Computed properties of Ge2AlTaO6 (R-3)

This crystal was built from Ge2AlTaO6 (R3; itself made from MgTiO3 by substitution) by rearranging the Al and Ta atoms into a pattern of space group R-3.

How was it computed?
VASP relaxed the cell in rev-vdW-DF2, with PBE PAW potentials (O, Al, Ge_d, Ta_pv), a 520 eV cutoff, Gaussian smearing of 0.1 eV. That geometry also served for the hybrid HSE06 (VASP), r2SCAN+rVV10 (VASP) and the hybrid HSEsol (VASP).

Computing times, on virtual CPUs of a shared Intel Xeon server
Method | k-points | One run
rev-vdW-DF2 (VASP) | 8×8×8 | 3.3 min on 12 CPUs
r2SCAN+rVV10 (VASP) | 8×8×8 | 6.6 min on 16 CPUs
HSE06 (VASP) | 3×3×3 | 26 min on 16 CPUs
HSEsol (VASP) | 3×3×3 | 24 min on 16 CPUs
One run is the wall time to compute the 20-atom cell from scratch, at fixed geometry with those k-points, plus any analysis of its bands, orbitals and charges, which differs between methods. Semilocal runs correct the energies, forces and stresses of HSE06 (VASP) and HSEsol (VASP) for a coarse k-mesh, and a single run's time leaves them out.

HSEsol is HSE06's screened hybrid on PBEsol in place of PBE. The HSE06 k-mesh is coarse, which can put its gap about 0.05 eV off.

Where are the atoms?
Trigonal, R-3 (No. 148, hexagonal axes), with a = 5.005 Å, c = 39.274 Å
O 18f (0.3492, 0.0119, 0.2771), 18f (0.0050, 0.3226, 0.1102)
Al 6c (0, 0, 0.0833)
Ta 6c (0, 0, 0.4164)
Ge 6c (0, 0, 0.3028), 6c (0, 0, 0.1974)

Ta has 6 O at 1.99 Å; Al has 6 O at 1.92 Å; Ge has 3 O at 1.99 to 2.00 Å.

What does the calculation predict?
Property | Method and value
Band gap (eV) | rev-vdW-DF2 gives 2.23, HSE06 gives 3.14, r2SCAN+rVV10 gives 2.49, HSEsol gives 3.05
Formation energy (eV/atom) | rev-vdW-DF2 gives −2.357
Volume per atom (Å³) | rev-vdW-DF2 gives 14.20
Harmonic-mean electron mass (m_e) | r2SCAN+rVV10 gives 1.527
Harmonic-mean hole mass (m_e) | r2SCAN+rVV10 gives 0.61

In rev-vdW-DF2 the gap is indirect; the valence edge is mainly O p and Ge s; the conduction edge is mainly Ta d.